Crystal record: MoAl2 (P6/mmm)

This crystal was built from MoB2 (P6/mmm) by replacing B by Al.

We optimised the atoms and lattice with plane-wave r2SCAN in VASP, keeping the symmetry. For comparison we relaxed it with PBEsol (VASP) and the machine-learned potential PET-OMat-S.

Computing times, on virtual CPUs of a shared server
Method | k-points | One run
r2SCAN (VASP) | 12×12×10 | not given
r2SCAN (GPAW) | 12×12×10 | 98 s on 2 CPUs
PBEsol (VASP) | 12×12×10 | not given
rSCAN (GPAW) | 12×12×10 | 85 s on 2 CPUs
PET-OMat-S | n/a | under 1 s on 1 CPU
One run is the wall time to compute the 3-atom cell from scratch, at fixed geometry with those k-points, plus any analysis of its bands, orbitals and charges, which differs between methods.

The cell's proportions changed by 77% as it relaxed. The Fermi velocity is from interpolated bands, which at times puts it 10 to 20% too low. The density of states is a broadened average over interpolated bands, and can be 20% or more from the value at the Fermi level itself.

The crystal is hexagonal, P6/mmm (No. 191), with a = 4.387 Å, c = 2.696 Å. Its sites are Al 2d (1/3, 2/3, 1/2); Mo 1a (0, 0, 0).

At 0 K, PBEsol finds it unstable, with imaginary vibration at the zone centre (down to 57i cm⁻¹).

Property | r2SCAN | PBEsol | PET-OMat-S
Formation energy (eV/atom) | −0.176 | −0.131 | −0.146
Volume per atom (Å³) | 14.97 | 14.88 | 15.20
Bulk modulus (GPa) | n/a | 162 | 148
Density of states at E_F (states/eV per atom) | 0.56 | 0.59 | n/a
Shear modulus (GPa) | n/a | 73 | 72
Debye temperature from elasticity (K) | n/a | 489 | 486
Highest phonon at Γ (cm⁻¹) | n/a | 420 | 408
Mean Fermi velocity (10⁵ m/s) | 4.1 | 4.0 | n/a

It has no band gap in r2SCAN, and the states at the Fermi level are mainly Mo d.